Relaxed structures from a DFT study of interstitial C in Dy2O3 (Ia-3)

They can include metastable forms and reference structures, such as a clean host or a free molecule. Learned potentials proposed many of the starting structures, and made any amorphous part.

A periodic cell (CDy32O48, charge -2), relaxed in r2SCAN:
81
Lattice="0 0 -10.5989 0 10.5989 0 10.5989 0 0" pbc="T T T"
Dy 0.012 0.008 -10.553
Dy 0.048 5.327 -10.55
Dy 7.972 2.33 -10.533
Dy 2.664 2.977 -10.539
Dy 5.311 5.3 -10.523
Dy 7.987 7.585 -10.522
O 3.816 1.387 -9.486
O 6.816 3.938 -9.482
O 1.538 6.7 -9.509
O 9.142 9.221 -9.478
O 9.579 1.492 -9.172
O 1.058 3.827 -9.174
O 4.257 9.102 -9.194
O 6.703 1.074 -9.066
O 6.361 6.796 -9.149
O 1.404 9.568 -9.083
O 3.943 4.252 -9.014
O 9.279 6.34 -9.012
Dy 5.318 2.605 -8.229
Dy 0.055 7.977 -8.231
Dy 3.025 0.005 -7.912
Dy 8.256 0.001 -7.911
Dy 2.333 5.35 -7.883
Dy 7.624 5.3 -7.883
Dy 10.595 2.675 -7.572
Dy 5.304 7.97 -7.552
O 1.365 1.074 -6.796
O 9.234 4.27 -6.718
O 3.94 6.367 -6.716
O 9.559 9.131 -6.652
O 6.649 9.554 -6.718
O 4.265 1.46 -6.612
O 6.379 3.779 -6.625
O 1.082 6.837 -6.581
O 9.062 1.399 -6.336
O 1.486 3.979 -6.323
O 6.81 6.666 -6.299
O 3.788 9.213 -6.307
Dy 10.562 0.037 -5.288
Dy 2.654 2.351 -5.306
Dy 5.305 5.271 -5.255
Dy 7.974 8.3 -5.285
Dy 7.93 2.97 -5.229
Dy 0.024 5.327 -5.244
Dy 2.725 7.675 -5.102
Dy 5.144 10.472 -5.013
O 1.339 9.232 -4.324
O 6.739 1.344 -4.195
O 3.795 3.949 -4.226
O 9.112 6.68 -4.205
O 0.985 1.581 -3.943
O 9.55 3.817 -3.875
O 4.337 6.661 -3.87
O 6.498 9.045 -3.882
O 3.829 1.223 -3.829
O 9.227 9.603 -3.772
O 6.676 4.235 -3.739
O 1.39 6.365 -3.713
O 3.802 9.226 -3.144
Dy 10.582 7.988 -2.967
Dy 5.27 2.611 -2.916
Dy 2.212 0.061 -2.692
Dy 7.6 0 -2.575
Dy 3.03 5.301 -2.593
Dy 8.308 5.291 -2.594
Dy 5.423 7.913 -2.305
Dy 0.004 2.675 -2.245
C 4.162 9.755 -1.777
O 9.252 1.058 -1.452
O 1.391 4.272 -1.439
O 6.744 6.257 -1.368
O 1.041 9.126 -1.36
O 6.45 1.589 -1.313
O 4.258 3.807 -1.3
O 9.584 6.799 -1.321
O 1.454 1.426 -0.974
O 9.139 3.951 -0.981
O 3.834 6.667 -0.987
O 6.962 9.208 -0.944
Dy 5.297 10.581 -0.068
Dy 2.706 8.338 -0.018

A periodic cell (CDy32O48, charge -2), relaxed in r2SCAN:
81
Lattice="0 0 -10.5989 0 10.5989 0 10.5989 0 0" pbc="T T T"
Dy 7.94 2.34 -10.597
Dy 2.601 3.012 -10.592
Dy 0.073 5.324 -10.562
Dy 7.939 7.592 -10.588
Dy 5.156 5.391 -10.524
C 1.685 6.525 -9.678
O 3.794 1.396 -9.587
O 9.099 9.213 -9.561
O 6.761 3.952 -9.549
O 9.499 1.468 -9.214
O 0.978 3.647 -9.203
O 6.32 6.808 -9.215
O 4.353 9.272 -9.23
O 6.667 1.058 -9.12
O 3.924 4.165 -9.066
O 9.188 6.362 -9.081
O 1.369 9.607 -9.129
O 2.926 6.995 -9.023
Dy 5.297 2.643 -8.289
Dy 0.045 7.907 -8.324
Dy 2.985 0.019 -7.983
Dy 7.575 5.311 -7.95
Dy 8.247 10.553 -7.967
Dy 2.314 5.188 -7.908
Dy 5.103 7.872 -7.676
Dy 10.548 2.617 -7.58
O 1.343 1.023 -6.788
O 9.172 4.242 -6.786
O 6.596 9.517 -6.836
O 4.226 1.497 -6.675
O 6.317 3.796 -6.651
O 9.518 9.08 -6.684
O 3.894 6.251 -6.637
O 0.994 6.766 -6.638
O 6.732 6.666 -6.356
O 3.732 9.212 -6.354
O 9.035 1.331 -6.334
O 1.392 3.863 -6.253
Dy 2.614 2.298 -5.286
Dy 7.906 2.98 -5.291
Dy 5.279 5.303 -5.253
Dy 10.55 5.291 -5.29
Dy 2.609 7.567 -5.294
Dy 7.899 8.274 -5.343
Dy 5.262 10.573 -5.327
Dy 10.568 10.561 -5.318
O 6.74 1.364 -4.27
O 9.038 6.663 -4.25
O 1.457 9.214 -4.267
O 3.757 3.93 -4.219
O 6.338 9.113 -3.964
O 1.001 1.471 -3.941
O 9.506 3.786 -3.927
O 4.238 6.809 -3.91
O 3.899 1.049 -3.82
O 6.652 4.223 -3.766
O 1.325 6.343 -3.787
O 9.191 9.548 -3.817
Dy 5.255 2.665 -2.979
Dy 10.558 7.943 -2.976
Dy 2.267 0.006 -2.675
Dy 7.59 0.012 -2.67
Dy 2.946 5.338 -2.59
Dy 8.265 5.286 -2.607
Dy 10.561 2.64 -2.316
Dy 5.319 7.957 -2.325
O 1.335 4.177 -1.567
O 3.961 9.622 -1.575
O 9.194 1.033 -1.495
O 6.65 6.336 -1.465
O 6.359 1.546 -1.395
O 4.228 3.847 -1.35
O 9.504 6.796 -1.381
O 0.993 9.161 -1.426
O 1.478 1.364 -1.057
O 9.086 3.907 -1.061
O 3.87 6.757 -1.14
O 6.812 9.245 -1.064
Dy 2.698 8.396 -0.059
Dy 10.574 0 -0.002
Dy 5.304 0.052 -0.03

A periodic cell (CDy64O96, charge +2), relaxed in r2SCAN:
161
Lattice="-10.5989 -10.5989 0 -10.5989 0 -10.5989 0 -10.5989 -10.5989" pbc="T T T"
O -12.095 -11.959 -20.161
O -14.843 -14.397 -19.855
O -17.24 -16.942 -19.769
Dy -12.921 -10.586 -18.59
Dy -13.588 -15.893 -18.549
Dy -10.564 -7.92 -18.261
Dy -15.875 -13.232 -18.232
O -17.234 -14.824 -17.422
O -14.519 -11.627 -17.399
O -16.935 -19.676 -17.28
O -14.862 -17.381 -17.277
O -11.651 -12.093 -17.282
O -9.227 -9.515 -17.337
O -19.539 -17.206 -17.194
O -14.389 -14.513 -16.959
O -12.096 -9.231 -16.978
Dy -10.66 -10.676 -15.999
Dy -7.875 -8.17 -16.023
Dy -13.257 -18.202 -15.903
Dy -15.881 -15.87 -15.906
Dy -10.608 -15.882 -15.898
Dy -18.505 -13.572 -15.913
Dy -13.275 -12.906 -15.898
Dy -5.316 -10.601 -15.895
C -10.381 -7.563 -14.998
O -14.44 -19.822 -14.858
O -17.386 -17.233 -14.87
O -12.097 -14.504 -14.857
O -14.418 -9.242 -14.872
O -9.104 -11.859 -14.842
O -9.91 -8.723 -14.579
O -11.651 -17.38 -14.542
O -16.94 -14.392 -14.525
O -14.857 -12.098 -14.523
O -11.545 -7.247 -14.466
O -14.533 -16.94 -14.407
O -19.809 -14.871 -14.439
O -9.227 -14.8 -14.404
O -11.972 -11.611 -14.421
O -6.795 -9.49 -14.438
Dy -15.911 -18.533 -13.601
Dy -10.614 -13.233 -13.586
Dy -12.917 -15.888 -13.262
Dy -2.99 -10.596 -13.265
Dy -18.208 -15.889 -13.249
Dy -8.224 -10.652 -13.18
Dy -13.609 -10.608 -13.243
Dy -12.942 -5.256 -13.206
Dy -10.604 -18.545 -12.935
Dy -15.906 -13.247 -12.901
Dy -5.289 -13.246 -12.919
Dy -10.646 -7.999 -12.449
O -11.978 -20.148 -12.117
O -9.226 -16.941 -12.146
O -14.535 -14.852 -12.092
O -17.278 -11.641 -12.092
O -6.663 -11.64 -12.119
O -11.662 -14.375 -11.985
O -20.158 -12.109 -11.979
O -9.537 -12.103 -11.96
O -12.012 -9.631 -11.983
O -14.868 -9.107 -11.971
O -4.267 -9.101 -11.989
O -6.348 -6.786 -11.973
O -9.234 -6.331 -12.046
O -11.648 -3.803 -11.974
O -12.104 -17.262 -11.673
O -6.774 -14.522 -11.652
O -3.805 -11.965 -11.656
O -17.406 -14.521 -11.64
O -14.411 -11.974 -11.636
O -9.081 -9.266 -11.62
O -12.138 -6.658 -11.606
Dy -7.948 -18.212 -10.648
Dy -15.894 -15.886 -10.601
Dy -10.601 -15.899 -10.642
Dy -13.264 -13.598 -10.6
Dy -18.548 -12.895 -10.601
Dy -7.937 -12.922 -10.594
Dy -15.921 -10.608 -10.599
Dy -5.279 -10.59 -10.599
Dy -2.649 -8.274 -10.628
Dy -7.903 -7.581 -10.562
Dy -10.585 -5.235 -10.552
Dy -13.242 -2.964 -10.596
Dy -10.617 -10.691 -10.525
Dy -13.319 -8.332 -10.534
O -9.131 -14.503 -9.617
O -17.406 -9.221 -9.555
O -6.791 -9.226 -9.563
O -3.804 -6.667 -9.557
O -12.109 -11.995 -9.522
O -14.403 -6.671 -9.55
O -9.101 -3.91 -9.537
O -9.552 -17.39 -9.311
O -14.855 -14.407 -9.214
O -16.953 -12.088 -9.216
O -6.338 -12.088 -9.245
O -11.638 -9.115 -9.219
O -1.043 -9.086 -9.247
O -9.566 -6.793 -9.234
O -11.968 -14.879 -9.107
O -9.221 -11.673 -9.078
O -14.542 -9.565 -9.08
O -3.928 -9.545 -9.121
O -6.678 -6.335 -9.098
O -11.97 -4.228 -9.096
O -9.237 -1.019 -9.1
Dy -10.609 -13.269 -8.293
Dy -5.309 -7.952 -8.312
Dy -15.906 -7.933 -8.302
Dy -10.591 -2.636 -8.297
Dy -8.202 -15.837 -8.073
Dy -18.216 -10.59 -7.957
Dy -2.984 -5.294 -7.962
Dy -12.918 -10.612 -7.912
Dy -7.605 -10.597 -7.949
Dy -8.29 -5.288 -7.926
Dy -10.602 -7.949 -7.598
Dy -5.303 -2.644 -7.603
O -14.533 -11.65 -6.764
O -9.225 -9.555 -6.798
O -11.974 -6.338 -6.799
O -6.678 -4.24 -6.776
O -9.503 -14.382 -6.706
O -11.653 -12.122 -6.662
O -6.339 -9.099 -6.678
O -4.282 -6.798 -6.697
O -1.351 -6.367 -6.738
O -9.553 -3.774 -6.666
O -6.785 -11.964 -6.364
O -3.801 -3.938 -6.351
O -12.098 -9.234 -6.333
O -9.105 -6.659 -6.339
O -6.807 -1.354 -6.35
Dy -10.459 -15.853 -5.433
Dy -2.767 -7.669 -5.411
Dy -13.245 -12.938 -5.294
Dy -10.593 -10.612 -5.303
Dy -5.318 -10.609 -5.302
Dy -7.95 -8.287 -5.303
Dy -5.303 -5.279 -5.301
Dy -7.953 -2.963 -5.297
O -9.096 -11.984 -4.264
O -6.771 -6.663 -4.265
O -1.459 -4.045 -4.273
O -9.558 -9.111 -3.943
O -6.338 -3.788 -3.937
O -4.262 -1.495 -3.935
O -11.972 -11.689 -3.803
O -6.674 -9.547 -3.803
O -3.834 -6.377 -3.843
Dy -10.581 -13.267 -3.006
Dy -5.298 -7.953 -3.003
Dy -8.294 -10.602 -2.662
Dy -7.608 -5.288 -2.666
O -3.905 -4.247 -1.537
O -6.33 -6.78 -1.407
O -9.107 -9.23 -1.07
Dy -10.601 -10.588 -0.028
Dy -5.283 -5.307 -0.025

A periodic cell (CDy64O96, charge +4), relaxed in r2SCAN:
161
Lattice="-10.5989 -10.5989 0 -10.5989 0 -10.5989 0 -10.5989 -10.5989" pbc="T T T"
O -12.056 -12.017 -20.047
O -14.838 -14.429 -19.819
O -17.265 -16.949 -19.717
Dy -12.962 -10.515 -18.605
Dy -13.605 -15.951 -18.543
Dy -10.698 -7.799 -18.261
Dy -15.878 -13.269 -18.217
C -9.871 -10.939 -18.179
O -10.802 -11.587 -17.583
O -9.358 -9.876 -17.641
O -17.249 -14.863 -17.402
O -16.949 -19.67 -17.262
O -14.847 -17.42 -17.271
O -14.333 -11.716 -17.339
O -19.718 -17.41 -16.983
O -12.064 -9.213 -16.954
O -14.405 -14.564 -16.933
Dy -13.224 -18.22 -15.896
Dy -15.885 -15.918 -15.904
Dy -18.516 -13.59 -15.892
Dy -10.573 -5.302 -15.87
Dy -7.83 -8.215 -15.817
Dy -13.435 -13.012 -15.734
Dy -10.737 -10.4 -15.548
O -9.175 -11.872 -14.88
O -14.373 -9.229 -14.861
O -14.373 -19.831 -14.833
O -17.375 -17.271 -14.836
O -12.093 -14.534 -14.848
O -11.631 -17.401 -14.519
O -16.913 -14.425 -14.52
O -14.907 -12.11 -14.494
O -12.046 -11.69 -14.471
O -9.478 -9.007 -14.532
O -11.638 -6.822 -14.531
O -14.511 -16.945 -14.402
O -19.798 -14.869 -14.397
O -9.22 -14.813 -14.409
O -6.629 -9.533 -14.382
Dy -15.841 -18.543 -13.55
Dy -10.587 -13.265 -13.586
Dy -12.904 -5.296 -13.257
Dy -18.187 -15.905 -13.245
Dy -12.898 -15.913 -13.235
Dy -13.615 -10.579 -13.224
Dy -8.237 -10.597 -13.214
Dy -2.978 -10.617 -13.25
Dy -10.573 -18.526 -12.919
Dy -15.886 -13.281 -12.891
Dy -5.292 -13.253 -12.909
Dy -10.578 -7.918 -12.879
O -11.938 -9.578 -12.16
O -11.97 -20.144 -12.104
O -9.211 -16.944 -12.106
O -14.515 -14.863 -12.088
O -17.252 -11.673 -12.092
O -6.644 -11.638 -12.092
O -9.202 -6.34 -12.094
O -11.636 -14.391 -11.98
O -9.523 -12.097 -11.99
O -14.833 -9.106 -11.98
O -4.224 -9.098 -11.953
O -6.325 -6.791 -11.961
O -11.635 -3.805 -11.959
O -20.135 -12.115 -11.859
O -14.388 -11.975 -11.653
O -9.079 -9.225 -11.656
O -12.076 -6.682 -11.655
O -12.077 -17.269 -11.641
O -17.391 -14.539 -11.636
O -6.778 -14.526 -11.649
O -3.775 -11.967 -11.621
Dy -10.702 -21.164 -10.722
Dy -18.453 -12.973 -10.679
Dy -10.595 -5.353 -10.653
Dy -7.947 -18.198 -10.612
Dy -15.864 -15.918 -10.589
Dy -10.578 -15.867 -10.616
Dy -13.225 -13.586 -10.589
Dy -7.93 -12.915 -10.59
Dy -15.844 -10.589 -10.65
Dy -10.572 -10.614 -10.595
Dy -5.3 -10.599 -10.599
Dy -13.222 -8.3 -10.599
Dy -2.659 -8.246 -10.617
Dy -7.925 -7.614 -10.59
Dy -13.274 -3.011 -10.611
O -12.068 -11.976 -9.551
O -17.328 -9.211 -9.595
O -14.392 -6.694 -9.57
O -9.075 -14.532 -9.543
O -6.778 -9.222 -9.542
O -3.793 -6.666 -9.543
O -9.125 -3.848 -9.544
O -9.566 -17.38 -9.241
O -14.858 -14.387 -9.224
O -16.974 -12.101 -9.237
O -6.31 -12.097 -9.222
O -11.624 -9.101 -9.245
O -1.028 -9.12 -9.238
O -9.53 -6.768 -9.231
O -11.959 -14.857 -9.106
O -9.205 -11.652 -9.104
O -14.522 -9.573 -9.11
O -3.916 -9.533 -9.087
O -6.663 -6.325 -9.089
O -12 -4.37 -9.143
O -9.362 -0.792 -8.686
Dy -10.663 -2.928 -8.379
Dy -10.578 -13.257 -8.276
Dy -15.852 -7.908 -8.327
Dy -5.309 -7.926 -8.272
Dy -8.272 -15.905 -7.957
Dy -17.846 -10.56 -7.966
Dy -12.885 -10.604 -7.948
Dy -7.592 -10.604 -7.947
Dy -8.269 -5.32 -7.93
Dy -3.001 -5.266 -7.949
Dy -10.581 -7.956 -7.614
Dy -5.269 -2.678 -7.578
O -14.52 -11.635 -6.79
O -9.204 -9.552 -6.786
O -11.956 -6.343 -6.79
O -1.384 -6.305 -6.799
O -6.706 -4.219 -6.774
O -9.521 -14.444 -6.656
O -11.62 -12.097 -6.66
O -6.316 -9.108 -6.661
O -4.262 -6.768 -6.669
O -9.634 -3.783 -6.671
O -6.728 -11.977 -6.347
O -12.067 -9.23 -6.346
O -9.079 -6.66 -6.346
O -3.811 -3.913 -6.334
O -6.756 -1.35 -6.326
Dy -13.215 -12.91 -5.297
Dy -10.576 -10.6 -5.291
Dy -5.297 -10.57 -5.299
Dy -7.937 -8.289 -5.296
Dy -2.68 -7.575 -5.292
Dy -10.592 -5.33 -5.278
Dy -5.317 -5.281 -5.287
Dy -7.971 -2.949 -5.295
Dy -5.239 -0.009 -5.242
O -1.456 -3.939 -4.252
O -9.071 -11.98 -4.212
O -6.788 -6.664 -4.249
O -9.519 -9.106 -3.907
O -6.366 -3.763 -3.937
O -4.228 -1.495 -3.917
O -11.941 -11.656 -3.774
O -6.644 -9.566 -3.797
O -3.926 -6.331 -3.809
Dy -10.577 -13.263 -2.977
Dy -5.299 -7.927 -2.991
Dy -7.602 -5.284 -2.655
Dy -8.265 -10.596 -2.644
O -3.915 -4.251 -1.498
O -6.344 -6.797 -1.379
O -9.124 -9.255 -1.003
Dy -5.3 -5.3 -0.017

A periodic cell (CDy64O96, atomic moments summing to 1.3 μB), relaxed in r2SCAN:
161
Lattice="-10.5989 -10.5989 0 -10.5989 0 -10.5989 0 -10.5989 -10.5989" pbc="T T T"
O -12.073 -11.972 -20.143
O -14.83 -14.398 -19.825
O -17.261 -16.926 -19.703
Dy -12.895 -10.591 -18.554
Dy -13.58 -15.893 -18.536
Dy -15.889 -13.25 -18.207
Dy -10.591 -7.944 -18.209
O -17.267 -14.851 -17.404
O -14.511 -11.642 -17.405
O -9.218 -9.549 -17.403
O -16.934 -19.698 -17.271
O -14.855 -17.382 -17.268
O -11.624 -12.1 -17.274
O -19.697 -17.266 -16.945
O -14.397 -14.525 -16.938
O -12.081 -9.232 -16.944
Dy -13.273 -18.21 -15.885
Dy -15.908 -15.897 -15.896
Dy -10.635 -15.902 -15.871
Dy -18.543 -13.584 -15.907
Dy -13.24 -12.905 -15.905
Dy -15.882 -10.596 -15.908
Dy -10.574 -10.601 -15.902
Dy -5.31 -10.608 -15.896
Dy -7.943 -8.286 -15.897
O -14.39 -9.227 -14.862
O -14.425 -19.824 -14.844
O -17.406 -17.261 -14.842
O -12.116 -14.524 -14.834
O -9.1 -11.981 -14.845
O -16.934 -14.391 -14.553
O -11.675 -17.398 -14.508
O -14.824 -12.086 -14.549
O -9.543 -9.115 -14.533
O -11.624 -6.797 -14.533
O -14.544 -16.943 -14.392
O -9.237 -14.861 -14.393
O -19.827 -14.843 -14.41
O -11.955 -11.64 -14.413
O -6.677 -9.551 -14.398
Dy -15.92 -18.535 -13.569
Dy -10.604 -13.25 -13.581
Dy -13.565 -10.591 -13.259
Dy -12.89 -5.302 -13.251
Dy -18.22 -15.87 -13.239
Dy -12.933 -15.898 -13.223
Dy -8.285 -10.61 -13.243
Dy -2.999 -10.596 -13.249
Dy -10.607 -18.538 -12.899
Dy -5.293 -13.251 -12.891
Dy -15.859 -13.243 -12.941
Dy -10.581 -7.967 -12.922
O -17.205 -11.556 -12.156
O -11.98 -20.144 -12.095
O -9.229 -16.936 -12.093
O -14.547 -14.858 -12.066
O -6.666 -11.649 -12.089
O -11.95 -9.561 -12.092
O -9.238 -6.372 -12.091
O -11.655 -14.4 -11.963
O -9.552 -12.105 -11.965
O -20.144 -12.038 -12.011
O -14.801 -9.066 -11.984
O -4.265 -9.101 -11.966
O -11.625 -3.824 -11.958
O -6.365 -6.757 -11.946
O -17.382 -14.433 -11.739
O -14.374 -11.958 -11.659
O -12.09 -6.692 -11.66
O -12.097 -17.266 -11.635
O -6.789 -14.533 -11.63
O -3.785 -11.974 -11.636
O -9.093 -9.241 -11.642
Dy -18.421 -12.701 -10.712
Dy -10.601 -21.185 -10.606
Dy -7.944 -18.193 -10.601
Dy -10.605 -15.894 -10.594
Dy -13.261 -13.592 -10.59
Dy -7.947 -12.914 -10.593
Dy -10.594 -10.607 -10.591
Dy -5.294 -10.61 -10.593
Dy -15.837 -10.537 -10.609
Dy -13.223 -8.287 -10.591
Dy -2.663 -8.275 -10.599
Dy -7.952 -7.621 -10.581
Dy -10.643 -5.381 -10.598
Dy -15.881 -5.298 -10.599
Dy -13.227 -2.993 -10.596
Dy -5.394 -5.233 -10.542
O -9.108 -14.526 -9.554
O -6.787 -9.253 -9.557
O -17.379 -9.191 -9.566
O -14.377 -6.659 -9.55
O -3.83 -6.651 -9.565
C -8.892 -4.028 -9.648
O -12.099 -11.973 -9.548
O -9.55 -17.389 -9.227
O -14.865 -14.393 -9.212
O -6.341 -12.107 -9.224
O -16.846 -11.96 -9.242
O -11.64 -9.119 -9.213
O -1.044 -9.092 -9.232
O -9.555 -6.84 -9.176
O -7.707 -3.745 -9.163
O -11.978 -14.853 -9.098
O -9.224 -11.652 -9.098
O -3.91 -9.564 -9.11
O -14.506 -9.518 -9.098
O -6.671 -6.435 -9.053
O -11.933 -4.245 -9.084
O -9.2 -1.054 -9.129
Dy -10.604 -13.251 -8.29
Dy -5.274 -7.972 -8.285
Dy -15.891 -7.929 -8.29
Dy -10.599 -2.626 -8.261
Dy -8.289 -15.892 -7.953
Dy -18.185 -10.58 -7.963
Dy -3.001 -5.301 -7.95
Dy -12.929 -10.615 -7.944
Dy -7.606 -10.607 -7.948
Dy -8.21 -5.482 -7.756
Dy -10.626 -7.983 -7.574
Dy -5.372 -2.674 -7.626
O -14.559 -11.665 -6.804
O -9.231 -9.579 -6.783
O -11.984 -6.356 -6.781
O -1.368 -6.343 -6.801
O -9.551 -14.399 -6.676
O -11.661 -12.105 -6.671
O -6.347 -9.107 -6.672
O -4.244 -6.802 -6.658
O -6.654 -4.324 -6.666
O -9.543 -3.86 -6.685
O -3.811 -3.923 -6.354
O -6.824 -1.385 -6.354
O -6.78 -11.97 -6.344
O -12.123 -9.245 -6.329
O -9.161 -6.744 -6.228
Dy -10.596 -15.891 -5.305
Dy -13.267 -12.914 -5.304
Dy -10.618 -10.616 -5.299
Dy -7.942 -8.327 -5.273
Dy -2.634 -7.611 -5.301
Dy -5.256 -5.292 -5.251
Dy -7.951 -3.014 -5.282
O -9.107 -11.967 -4.269
O -6.785 -6.679 -4.253
O -1.499 -3.927 -4.254
O -9.571 -9.11 -3.922
O -6.344 -3.8 -3.89
O -4.264 -1.497 -3.923
O -11.98 -11.652 -3.795
O -6.66 -9.554 -3.812
O -3.898 -6.363 -3.778
Dy -10.594 -13.249 -2.985
Dy -5.287 -7.951 -2.992
Dy -8.306 -10.565 -2.684
Dy -7.602 -5.304 -2.645
O -3.908 -4.254 -1.495
O -6.333 -6.794 -1.372
O -9.1 -9.215 -1.044

A periodic cell (CDy64O96, charge -2), relaxed in r2SCAN:
161
Lattice="-10.5989 -10.5989 0 -10.5989 0 -10.5989 0 -10.5989 -10.5989" pbc="T T T"
O -12.049 -12.001 -20.134
O -14.842 -14.423 -19.807
O -17.272 -16.969 -19.68
Dy -12.927 -10.607 -18.596
Dy -13.589 -15.914 -18.523
Dy -15.91 -13.248 -18.238
Dy -10.612 -7.934 -18.24
O -17.273 -14.85 -17.406
O -14.542 -11.652 -17.415
O -9.256 -9.533 -17.432
O -16.961 -19.742 -17.255
O -11.687 -12.098 -17.281
O -14.859 -17.403 -17.25
O -19.725 -17.223 -16.999
O -12.148 -9.206 -17.011
O -14.416 -14.527 -16.946
Dy -13.285 -18.246 -15.87
Dy -15.905 -15.899 -15.888
Dy -10.584 -15.897 -15.881
Dy -18.545 -13.587 -15.916
Dy -13.273 -12.907 -15.911
Dy -10.667 -10.57 -15.94
Dy -7.969 -8.241 -15.949
Dy -5.468 -10.739 -15.64
O -9.299 -11.978 -14.982
O -17.427 -17.205 -14.877
O -12.114 -14.536 -14.867
O -14.404 -9.231 -14.866
O -14.472 -19.864 -14.838
O -9.645 -9.031 -14.597
O -11.657 -17.412 -14.52
O -16.946 -14.381 -14.53
O -14.882 -12.096 -14.535
O -6.794 -9.359 -14.478
O -11.649 -6.774 -14.545
O -14.546 -16.96 -14.393
O -19.826 -14.848 -14.425
O -12.035 -11.628 -14.42
O -9.224 -14.852 -14.348
O -6.815 -11.992 -13.811
Dy -15.941 -18.588 -13.565
Dy -10.634 -13.226 -13.624
Dy -8.405 -10.548 -13.354
Dy -18.218 -15.889 -13.254
Dy -12.92 -15.913 -13.253
Dy -13.614 -10.598 -13.251
Dy -2.987 -10.616 -13.233
Dy -12.892 -5.307 -13.248
Dy -5.189 -13.302 -12.963
Dy -10.588 -18.557 -12.909
Dy -15.908 -13.247 -12.905
Dy -10.621 -7.928 -12.908
C -6.456 -11.459 -12.436
O -11.933 -20.159 -12.102
O -9.212 -16.966 -12.096
O -14.537 -14.855 -12.102
O -17.27 -11.642 -12.084
O -12.001 -9.546 -12.105
O -9.238 -6.321 -12.096
O -11.668 -14.397 -11.987
O -20.135 -12.109 -11.973
O -9.592 -12.07 -12.019
O -14.868 -9.107 -11.964
O -4.155 -9.024 -11.974
O -6.367 -6.779 -11.969
O -11.606 -3.818 -11.965
O -12.073 -17.259 -11.654
O -6.775 -14.558 -11.642
O -17.4 -14.517 -11.645
O -14.412 -11.974 -11.646
O -3.642 -11.998 -11.605
O -9.182 -9.175 -11.635
O -12.094 -6.674 -11.629
Dy -7.908 -12.871 -10.697
Dy -5.312 -10.627 -10.736
Dy -7.946 -18.217 -10.593
Dy -10.58 -15.876 -10.636
Dy -13.256 -13.591 -10.603
Dy -18.546 -12.909 -10.581
Dy -15.904 -10.602 -10.585
Dy -10.608 -10.586 -10.615
Dy -13.261 -8.294 -10.589
Dy -2.629 -8.281 -10.605
Dy -7.954 -7.622 -10.604
Dy -15.888 -5.311 -10.584
Dy -10.583 -5.305 -10.576
Dy -5.313 -5.299 -10.598
Dy -13.218 -3.026 -10.579
Dy -10.594 -0.022 -10.599
O -9.094 -14.504 -9.595
O -12.116 -11.965 -9.556
O -6.794 -9.213 -9.558
O -3.8 -6.653 -9.579
O -17.397 -9.239 -9.544
O -14.4 -6.693 -9.518
O -9.085 -3.934 -9.527
O -9.562 -17.377 -9.252
O -6.362 -12.11 -9.262
O -14.859 -14.394 -9.23
O -16.936 -12.101 -9.219
O -9.224 -11.628 -9.152
O -11.665 -9.1 -9.215
O -1.014 -9.123 -9.244
O -9.547 -6.8 -9.209
O -11.963 -14.85 -9.122
O -14.536 -9.564 -9.099
O -3.901 -9.529 -9.125
O -6.669 -6.333 -9.096
O -11.94 -4.277 -9.055
O -9.213 -1.057 -9.096
Dy -10.582 -13.23 -8.335
Dy -5.286 -7.974 -8.33
Dy -15.909 -7.983 -8.249
Dy -10.572 -2.653 -8.246
Dy -8.294 -15.871 -7.984
Dy -7.596 -10.601 -8.003
Dy -2.99 -5.298 -7.969
Dy -18.199 -10.607 -7.918
Dy -12.938 -10.607 -7.922
Dy -8.275 -5.286 -7.907
Dy -10.605 -7.952 -7.599
Dy -5.299 -2.643 -7.582
O -14.549 -11.655 -6.76
O -9.221 -9.56 -6.82
O -11.975 -6.359 -6.764
O -1.375 -6.329 -6.81
O -6.667 -4.249 -6.765
O -9.557 -14.375 -6.696
O -11.614 -12.08 -6.703
O -6.335 -9.108 -6.69
O -4.231 -6.826 -6.707
O -9.523 -3.798 -6.614
O -6.802 -11.969 -6.369
O -3.788 -3.95 -6.357
O -12.098 -9.236 -6.329
O -9.103 -6.681 -6.328
O -6.818 -1.4 -6.348
Dy -10.604 -15.884 -5.321
Dy -13.216 -12.913 -5.333
Dy -10.585 -10.607 -5.309
Dy -5.303 -10.603 -5.324
Dy -7.942 -8.314 -5.314
Dy -2.651 -7.604 -5.319
Dy -5.3 -5.341 -5.328
Dy -7.887 -2.936 -5.139
O -9.082 -11.974 -4.258
O -6.788 -6.732 -4.262
O -1.483 -3.923 -4.251
O -9.54 -9.109 -3.933
O -6.272 -3.981 -3.926
O -4.088 -1.568 -3.932
O -11.921 -11.63 -3.813
O -6.664 -9.582 -3.812
O -3.916 -6.365 -3.809
Dy -10.594 -13.248 -2.993
Dy -5.296 -7.96 -2.999
Dy -8.284 -10.607 -2.649
Dy -7.572 -5.322 -2.647
O -6.333 -6.823 -1.362
O -3.861 -4.352 -1.423
O -9.083 -9.241 -1.044
